Relaxed structures: EuIn2SiGe

In EuIn2SiGe, every Eu atom was replaced by Ca, Ba or La. Each began in the structure of EuIn2SiGe, and the atoms and the lattice relaxed within its symmetry.

CaIn2SiGe (I4mm), held on the lattice of EuIn2SiGe, relaxed in PBEsol (VASP):
{"group": "I4mm", "cell": {"a": 4.325, "c": 12.436}, "sites": [["Ca", "2a", 0, 0, 0.9966], ["Ge", "2a", 0, 0, 0.5947], ["In", "4b", 0, 0.5, 0.2531], ["Si", "2a", 0, 0, 0.4025]]}
